Relaxed structures: PuBi

Films of PuBi with (110) faces were cut to different thicknesses. Each has the bulk's composition, and bare surfaces. The in-plane lattice was held at the bulk's, and all atoms relaxed.

The (110) surface of PuBi (Fm-3m), 6.7 Å film, spin-polarized, not the ground state, relaxed in PBEsol:
6
Lattice="4.457 0 0 0 6.3032 0 0 0 17.4572" pbc="T T F"
Bi 2.229 0 6.443
Pu 2.229 3.152 6.602
Pu 0 0 8.729
Bi 0 3.152 8.729
Pu 2.229 3.152 10.855
Bi 2.229 0 11.014

The (110) surface of PuBi (Fm-3m), 8.9 Å film, spin-polarized, not the ground state, relaxed in PBEsol:
8
Lattice="4.457 0 0 0 6.3032 0 0 0 19.6858" pbc="T T F"
Bi 2.229 0 6.298
Pu 2.229 3.152 6.7
Pu 0 0 8.578
Bi 0 3.152 8.861
Bi 2.229 0 10.825
Pu 2.229 3.152 11.107
Pu 0 0 12.986
Bi 0 3.152 13.388

The (110) surface of PuBi (Fm-3m), 11.1 Å film, spin-polarized, not the ground state, relaxed in PBEsol:
10
Lattice="4.457 0 0 0 6.3032 0 0 0 21.9143" pbc="T T F"
Bi 2.229 0 6.389
Pu 2.229 3.152 6.624
Pu 0 0 8.68
Bi 0 3.152 8.754
Bi 2.229 0 10.957
Pu 2.229 3.152 10.957
Pu 0 0 13.235
Bi 0 3.152 13.161
Pu 2.229 3.152 15.291
Bi 2.229 0 15.525

The (110) surface of PuBi (Fm-3m), 13.4 Å film, spin-polarized, not the ground state, relaxed in PBEsol:
12
Lattice="4.457 0 0 0 6.3032 0 0 0 24.1429" pbc="T T F"
Bi 2.229 0 6.345
Pu 2.229 3.152 6.658
Pu 0 0 8.635
Bi 0 3.152 8.802
Bi 2.229 0 10.885
Pu 2.229 3.152 11.025
Pu 0 0 13.117
Bi 0 3.152 13.258
Bi 2.229 0 15.341
Pu 2.229 3.152 15.508
Pu 0 0 17.485
Bi 0 3.152 17.798
